Relaxed structures: Fe6Co2Pd3Ni

The amount of Cu in Fe6Co2Pd3Ni was varied, by putting it in place of one Co atom (site 2 of 2) in cells of 48 and 24 atoms. In each cell the atoms and the lattice relaxed.

Cu substituting for Co (site 2 of 2) in Fe6Co2Pd3Ni (P4mm), 12.5% Cu, spin-polarized, relaxed in PBEsol:
{"group": "I4mm", "cell": {"a": 5.303, "c": 41.305}, "sites": [["Co", "2a", 0, 0, 0.1327], ["Co", "2a", 0, 0, 0.2038], ["Co", "2a", 0, 0, 0.7049], ["Co", "4b", 0, 0.5, 0.1317], ["Co", "4b", 0, 0.5, 0.2045], ["Cu", "2a", 0, 0, 0.6294], ["Fe", "8c", 0.2423, 0.2423, 0.0926], ["Fe", "8c", 0.2479, 0.2479, 0.6684], ["Fe", "8c", 0.2481, 0.2481, 0.5022], ["Fe", "8c", 0.2488, 0.2488, 0.2423], ["Fe", "8c", 0.2496, 0.2496, 0.8329], ["Fe", "8c", 0.2499, 0.2499, 0.9118], ["Ni", "2a", 0, 0, 0.3721], ["Ni", "2a", 0, 0, 0.8722], ["Ni", "4b", 0, 0.5, 0.3721], ["Pd", "2a", 0, 0, 0.0463], ["Pd", "2a", 0, 0, 0.2877], ["Pd", "2a", 0, 0, 0.457], ["Pd", "2a", 0, 0, 0.5486], ["Pd", "2a", 0, 0, 0.7873], ["Pd", "2a", 0, 0, 0.9572], ["Pd", "4b", 0, 0.5, 0.0473], ["Pd", "4b", 0, 0.5, 0.2876], ["Pd", "4b", 0, 0.5, 0.4571]]}

Cu substituting for Co (site 2 of 2) in Fe6Co2Pd3Ni (P4mm), 25% Cu, spin-polarized, relaxed in PBEsol:
24
Lattice="-2.6296 2.6296 0 -2.6296 -2.6296 0 2.6296 0 20.9679" pbc="T T T"
Pd -1.315 -1.315 1.601
Pd -1.315 1.315 1.599
Fe -2.63 0 3.489
Fe 0 0 3.489
Ni -1.315 -1.315 5.128
Ni -1.315 1.315 5.129
Fe -2.63 0 6.783
Fe 0 0 6.783
Pd -1.315 -1.315 8.67
Pd -1.315 1.315 8.67
Fe -2.63 0 10.549
Fe 0 0 10.549
Pd -1.315 -1.315 12.437
Pd -1.315 1.315 12.425
Fe -2.63 0 14.312
Fe 0 0 14.312
Cu -1.315 -1.315 15.945
Co -1.315 1.315 15.994
Fe -2.63 0 17.584
Fe 0 0 17.584
Co -1.315 -1.315 19.094
Co -1.315 1.315 19.099
Fe -2.63 0 20.679
Fe 0 0 20.679
